Relaxed structures: Mo3ReS5Se3

A uniaxial stress strained Mo3ReS5Se3 along [11-20]. Positive strain is tensile. The atoms and the rest of the lattice relaxed, so that the only stress is the imposed one.

Mo3ReS5Se3 (P3m1), unstable to distortion according to a learned potential, relaxed in r2SCAN+D3(BJ) (VASP):
{"group": "P3m1", "cell": {"a": 3.212, "c": 25.083}, "sites": [["Mo", "1a", 0, 0, 0.6211], ["Mo", "1c", "2/3", "1/3", 0.3768], ["Mo", "1c", "2/3", "1/3", 0.8743], ["Re", "1a", 0, 0, 0.1242], ["S", "1a", 0, 0, 0.3152], ["S", "1a", 0, 0, 0.4382], ["S", "1c", "2/3", "1/3", 0.0656], ["S", "1c", "2/3", "1/3", 0.5597], ["S", "1c", "2/3", "1/3", 0.6825], ["Se", "1a", 0, 0, 0.8069], ["Se", "1a", 0, 0, 0.9417], ["Se", "1c", "2/3", "1/3", 0.1938]]}

Mo3ReS5Se3 (P3m1), unstable to distortion according to a learned potential, relaxed in rev-vdW-DF2 (Quantum ESPRESSO):
{"group": "P3m1", "cell": {"a": 3.204, "c": 25.227}, "sites": [["Mo", "1a", 0, 0, 0.621], ["Mo", "1c", "2/3", "1/3", 0.3776], ["Mo", "1c", "2/3", "1/3", 0.8739], ["Re", "1a", 0, 0, 0.1236], ["S", "1a", 0, 0, 0.3156], ["S", "1a", 0, 0, 0.4394], ["S", "1c", "2/3", "1/3", 0.0646], ["S", "1c", "2/3", "1/3", 0.5592], ["S", "1c", "2/3", "1/3", 0.6828], ["Se", "1a", 0, 0, 0.8063], ["Se", "1a", 0, 0, 0.9414], ["Se", "1c", "2/3", "1/3", 0.1946]]}

Mo3ReS5Se3 (P3m1), -1.2% uniaxial strain along [11-20], relaxed in r2SCAN+D3(BJ) (VASP):
{"group": "Cm", "cell": {"a": 5.575, "b": 3.173, "c": 25.162, "beta": 90.01}, "sites": [["Mo", "2a", 0.3334, 0, 0.126], ["Mo", "2a", 0.3337, 0, 0.6229], ["Mo", "2a", 0.4997, 0.5, 0.3788], ["Re", "2a", 0, 0, 0.8761], ["S", "2a", 0.0011, 0, 0.5614], ["S", "2a", 0.0012, 0, 0.6844], ["S", "2a", 0.3318, 0, 0.9348], ["S", "2a", 0.3323, 0, 0.3174], ["S", "2a", 0.3324, 0, 0.4403], ["Se", "2a", 0.0009, 0, 0.0586], ["Se", "2a", 0.001, 0, 0.1934], ["Se", "2a", 0.3325, 0, 0.806]]}

Mo3ReS5Se3 (P3m1), -1.2% uniaxial strain along [11-20], relaxed in rev-vdW-DF2 (Quantum ESPRESSO):
{"group": "Cm", "cell": {"a": 5.562, "b": 3.166, "c": 25.312, "beta": 90.01}, "sites": [["Mo", "2a", 0.3334, 0, 0.1263], ["Mo", "2a", 0.3338, 0, 0.6221], ["Mo", "2a", 0.4997, 0.5, 0.379], ["Re", "2a", 0.4999, 0.5, 0.8766], ["S", "2a", 0.0012, 0, 0.5603], ["S", "2a", 0.0013, 0, 0.6841], ["S", "2a", 0.3317, 0, 0.9358], ["S", "2a", 0.3322, 0, 0.3172], ["S", "2a", 0.3322, 0, 0.4408], ["Se", "2a", 0.001, 0, 0.0587], ["Se", "2a", 0.0011, 0, 0.1939], ["Se", "2a", 0.3324, 0, 0.8053]]}

Mo3ReS5Se3 (P3m1), +1.2% uniaxial strain along [11-20], relaxed in r2SCAN+D3(BJ) (VASP):
{"group": "Cm", "cell": {"a": 5.553, "b": 3.25, "c": 24.994, "beta": 90.01}, "sites": [["Mo", "2a", 0.1668, 0.5, 0.1254], ["Mo", "2a", 0.1679, 0.5, 0.6237], ["Mo", "2a", 0.4993, 0.5, 0.3789], ["Re", "2a", 0.4997, 0.5, 0.8755], ["S", "2a", 0.0019, 0, 0.5623], ["S", "2a", 0.002, 0, 0.6852], ["S", "2a", 0.1647, 0.5, 0.9339], ["S", "2a", 0.1652, 0.5, 0.3175], ["S", "2a", 0.1653, 0.5, 0.4403], ["Se", "2a", 0.001, 0, 0.058], ["Se", "2a", 0.0011, 0, 0.1928], ["Se", "2a", 0.1652, 0.5, 0.8066]]}

Mo3ReS5Se3 (P3m1), +1.2% uniaxial strain along [11-20], relaxed in rev-vdW-DF2 (Quantum ESPRESSO):
{"group": "Cm", "cell": {"a": 5.539, "b": 3.243, "c": 25.14, "beta": 90.01}, "sites": [["Mo", "2a", 0.1667, 0.5, 0.1259], ["Mo", "2a", 0.1675, 0.5, 0.6229], ["Mo", "2a", 0.4995, 0.5, 0.3791], ["Re", "2a", 0.4998, 0.5, 0.8761], ["S", "2a", 0.0017, 0, 0.5611], ["S", "2a", 0.0017, 0, 0.6848], ["S", "2a", 0.1648, 0.5, 0.9349], ["S", "2a", 0.1653, 0.5, 0.3172], ["S", "2a", 0.1654, 0.5, 0.4409], ["Se", "2a", 0.001, 0, 0.0583], ["Se", "2a", 0.0011, 0, 0.1934], ["Se", "2a", 0.1655, 0.5, 0.8055]]}

Mo3ReS5Se3 (P3m1), +2.4% uniaxial strain along [11-20], relaxed in r2SCAN+D3(BJ) (VASP):
{"group": "Cm", "cell": {"a": 5.542, "b": 3.289, "c": 24.914, "beta": 90.02}, "sites": [["Mo", "2a", 0.1672, 0.5, 0.1252], ["Mo", "2a", 0.1689, 0.5, 0.6239], ["Mo", "2a", 0.4988, 0.5, 0.379], ["Re", "2a", 0.4994, 0.5, 0.8752], ["S", "2a", 0.0037, 0, 0.5625], ["S", "2a", 0.0038, 0, 0.6854], ["S", "2a", 0.1623, 0.5, 0.9334], ["S", "2a", 0.1639, 0.5, 0.3176], ["S", "2a", 0.1641, 0.5, 0.4404], ["Se", "2a", 0.0023, 0, 0.0578], ["Se", "2a", 0.0025, 0, 0.1925], ["Se", "2a", 0.163, 0.5, 0.8071]]}

Mo3ReS5Se3 (P3m1), +2.4% uniaxial strain along [11-20], relaxed in rev-vdW-DF2 (Quantum ESPRESSO):
{"group": "Cm", "cell": {"a": 5.527, "b": 3.281, "c": 25.049, "beta": 90.02}, "sites": [["Mo", "2a", 0.167, 0.5, 0.1255], ["Mo", "2a", 0.1684, 0.5, 0.6233], ["Mo", "2a", 0.4988, 0.5, 0.3791], ["Re", "2a", 0.4996, 0.5, 0.8757], ["S", "2a", 0.0034, 0, 0.5615], ["S", "2a", 0.0035, 0, 0.6853], ["S", "2a", 0.1628, 0.5, 0.9344], ["S", "2a", 0.1638, 0.5, 0.3173], ["S", "2a", 0.1639, 0.5, 0.4409], ["Se", "2a", 0.0023, 0, 0.058], ["Se", "2a", 0.0024, 0, 0.1931], ["Se", "2a", 0.1641, 0.5, 0.8058]]}

Mo3ReS5Se3 (P3m1), +2.4% uniaxial strain along [11-20], other dimensions held, relaxed in r2SCAN+D3(BJ) (VASP):
{"group": "Cm", "cell": {"a": 5.563, "b": 3.289, "c": 25.08, "beta": 90.0}, "sites": [["Mo", "2a", 0.167, 0.5, 0.8751], ["Mo", "2a", 0.1686, 0.5, 0.3757], ["Mo", "2a", 0.4993, 0.5, 0.6212], ["Re", "2a", 0.4993, 0.5, 0.1248], ["S", "2a", 0.0032, 0, 0.3147], ["S", "2a", 0.0032, 0, 0.4366], ["S", "2a", 0.1626, 0.5, 0.067], ["S", "2a", 0.1647, 0.5, 0.6822], ["S", "2a", 0.1647, 0.5, 0.5602], ["Se", "2a", 0.0019, 0, 0.942], ["Se", "2a", 0.0019, 0, 0.8083], ["Se", "2a", 0.1633, 0.5, 0.1922]]}

Mo3ReS5Se3 (P3m1), +2.4% uniaxial strain along [11-20], other dimensions held, relaxed in rev-vdW-DF2 (Quantum ESPRESSO):
{"group": "Cm", "cell": {"a": 5.55, "b": 3.281, "c": 25.23, "beta": 90.0}, "sites": [["Mo", "2a", 0.1669, 0.5, 0.8746], ["Mo", "2a", 0.1682, 0.5, 0.3765], ["Mo", "2a", 0.4992, 0.5, 0.6208], ["Re", "2a", 0.4995, 0.5, 0.1244], ["S", "2a", 0.0029, 0, 0.315], ["S", "2a", 0.0029, 0, 0.4378], ["S", "2a", 0.1631, 0.5, 0.0663], ["S", "2a", 0.1645, 0.5, 0.6822], ["S", "2a", 0.1645, 0.5, 0.5595], ["Se", "2a", 0.002, 0, 0.9416], ["Se", "2a", 0.002, 0, 0.8076], ["Se", "2a", 0.1644, 0.5, 0.1937]]}
